Computed properties of Pd4Ge (P4/nbm)

Pd4Ge was modelled from Au4Ge (P4/nbm) by replacing Au by Pd.

Method
Structure relaxed by r2SCAN in the program VASP. Relaxed separately: the hybrid HSE06 (our DFT code), PBEsol (VASP) and PBEsol+SOC (our DFT code).

Computing times, on virtual CPUs of a shared AMD EPYC server
Method | k-points | One run
r2SCAN (VASP) | 6×6×6 | not given
PBEsol (VASP) | 6×6×6 | not given
PBEsol+SOC (our DFT code) | 6×6×6 | 39 s on 2 CPUs
r2SCAN+SOC (our DFT code) | 6×6×6 | 59 s on 2 CPUs
HSE06 (our DFT code) | 6×6×6 | 42 s on 8 CPUs
HSEsol (our DFT code) | 6×6×6 | 41 s on 8 CPUs
One run is the wall time to compute the 10-atom cell from scratch, at fixed geometry with those k-points, plus any analysis of its bands, orbitals and charges, which differs between methods.

The cell's proportions changed by 24% as it relaxed. In a related crystal, the density of states at E_F still moved on a denser k-mesh. Optical values are for the mean permittivity over polarisations, from direct transitions, broadened by 0.1 eV or more, and lack excitons, local fields and phonons. They have a k-mesh of their own (10×10×10), which can leave them a few per cent off. Free electrons have Gaussian fillings of 0.2 eV here, and an assumed damping of 0.1 eV. In tests on known metals, the reflectance of orange or red light was typically 5 points off, but up to 30 in coloured ones such as copper and gold. In tests on known crystals, the index and extinction at 193 nm were typically 0.1 off, and at times 0.6. HSE06 tends to make a metal's bands too wide and its moments too large, so a GGA is often nearer to measurement. The density of states is a broadened average over interpolated bands, and can be 20% or more from the value at the Fermi level itself.

Properties
Property | r2SCAN | HSE06 | PBEsol | PBEsol+SOC
Formation energy (eV/atom) | −0.306 | −0.456 | −0.298 | −0.299
Volume per atom (Å³) | 15.70 | 15.66 | 15.30 | 15.30
Reflectance at 589 nm (%) | 58.1 | n/a | 56.1 | n/a
Refractive index at 589 nm | 2.21 | n/a | 2.27 | n/a
Extinction coefficient at 193 nm | 1.58 | n/a | 1.62 | n/a
Density of states at E_F (states/eV per atom) | 0.44 | 0.32 | 0.49 | 0.49

It has no band gap in r2SCAN, and the states at the Fermi level are mainly Pd d. It has none in HSE06 or HSEsol either.

Stability
At 0 K, the machine-learned potential PET-OMAD-S finds no imaginary vibration in a supercell of 80 atoms.

Structure
The crystal is tetragonal (P4/nbm). Its primitive cell in extended XYZ format, in Å:
10
Lattice="5.6601 0 0 0 5.6601 0 0 0 4.902" pbc="T T T"
Ge 0 0 0
Ge 2.83 2.83 0
Pd 4.709 3.781 1.296
Pd 3.781 4.709 3.606
Pd 1.879 4.709 1.296
Pd 0.951 3.781 3.606
Pd 0.951 1.879 1.296
Pd 1.879 0.951 3.606
Pd 3.781 0.951 1.296
Pd 4.709 1.879 3.606